Relaxed structures: MnFeP2S6

A uniaxial stress strained MnFeP2S6 along [010]. Positive strain is tensile. Indices refer to the conventional cell of the ordered crystal (C2). The atoms and the rest of the lattice relaxed, so that the only stress is the imposed one.

MnFeP2S6 (C2), +0.75% uniaxial strain along [010], spin-polarized, relaxed in rev-vdW-DF2 (VASP):
{"group": "C2", "cell": {"a": 5.89, "b": 10.293, "c": 6.582, "beta": 107.16}, "sites": [["Fe", "2a", 0, 0.3321, 0], ["Mn", "2a", 0, 0.6682, 0], ["P", "4c", 0.0581, 0, 0.1752], ["S", "4c", 0.2426, 0.4983, 0.2482], ["S", "4c", 0.2462, 0.3322, 0.7505], ["S", "4c", 0.249, 0.1694, 0.2493]]}

MnFeP2S6 (C2), +1.5% uniaxial strain along [010], spin-polarized, relaxed in rev-vdW-DF2 (VASP):
{"group": "C2", "cell": {"a": 5.873, "b": 10.37, "c": 6.568, "beta": 106.82}, "sites": [["Fe", "2a", 0, 0.3321, 0], ["Mn", "2a", 0, 0.6684, 0], ["P", "4c", 0.0575, 0.9999, 0.1751], ["S", "4c", 0.2411, 0.4982, 0.2486], ["S", "4c", 0.247, 0.333, 0.7508], ["S", "4c", 0.2479, 0.1686, 0.2487]]}

MnFeP2S6 (C2), +2.25% uniaxial strain along [010], spin-polarized, relaxed in rev-vdW-DF2 (VASP):
{"group": "C2", "cell": {"a": 5.857, "b": 10.447, "c": 6.556, "beta": 106.52}, "sites": [["Fe", "2a", 0, 0.332, 0], ["Mn", "2a", 0, 0.6687, 0], ["P", "4c", 0.0569, 0.9999, 0.1751], ["S", "4c", 0.2397, 0.4981, 0.2488], ["S", "4c", 0.2469, 0.1679, 0.2482], ["S", "4c", 0.2479, 0.3338, 0.7511]]}

MnFeP2S6 (C2), +2.25% uniaxial strain along [010], other dimensions held, spin-polarized, relaxed in rev-vdW-DF2 (VASP):
{"group": "C2", "cell": {"a": 5.905, "b": 10.447, "c": 6.598, "beta": 107.53}, "sites": [["Fe", "2a", 0, 0.3321, 0], ["Mn", "2a", 0, 0.6684, 0], ["P", "4c", 0.0594, 0, 0.1749], ["S", "4c", 0.2449, 0.4979, 0.2477], ["S", "4c", 0.2449, 0.334, 0.7512], ["S", "4c", 0.2492, 0.1679, 0.2487]]}
